Relaxed structures: NpTe

In NpTe, one Np atom in 16 was replaced by Y, Zr or Ta. All runs used one cell of 32 atoms, in which the atoms and the lattice relaxed.

NpTe (Fm-3m), spin-polarized, relaxed in PBEsol:
{"group": "Fm-3m", "cell": {"a": 6.099}, "sites": [["Np", "4a", 0, 0, 0], ["Te", "4b", 0, 0, 0.5]]}

Y substituting for Np in NpTe (Fm-3m), 1 in 16, spin-polarized, relaxed in PBEsol:
{"group": "Im-3m", "cell": {"a": 12.197}, "sites": [["Np", "6b", 0, 0, 0.5], ["Np", "24h", 0, 0.2499, 0.2499], ["Te", "8c", 0.25, 0.25, 0.25], ["Te", "12d", 0, 0.25, 0.5], ["Te", "12e", 0, 0, 0.25], ["Y", "2a", 0, 0, 0]]}

Zr substituting for Np in NpTe (Fm-3m), 1 in 16, spin-polarized, relaxed in PBEsol:
{"group": "Im-3m", "cell": {"a": 12.158}, "sites": [["Np", "6b", 0, 0, 0.5], ["Np", "24h", 0, 0.2491, 0.2491], ["Te", "8c", 0.25, 0.25, 0.25], ["Te", "12d", 0, 0.25, 0.5], ["Te", "12e", 0, 0, 0.2455], ["Zr", "2a", 0, 0, 0]]}

Ta substituting for Np in NpTe (Fm-3m), 1 in 16, spin-polarized, relaxed in PBEsol:
{"group": "R3m", "cell": {"a": 17.252, "c": 10.361}, "sites": [["Np", "9b", 0.0092, 0.5046, 0.9886], ["Np", "9b", 0.078, 0.156, 0.6802], ["Np", "9b", 0.1695, 0.0847, 0.3328], ["Np", "18c", 0.0024, 0.2537, 0.0073], ["Ta", "3a", 0, 0, 0.9382], ["Te", "3a", 0, 0, 0.4932], ["Te", "9b", 0.0034, 0.5017, 0.5], ["Te", "9b", 0.0734, 0.1468, 0.1471], ["Te", "9b", 0.1771, 0.0886, 0.8391], ["Te", "18c", 0.0036, 0.248, 0.5067]]}
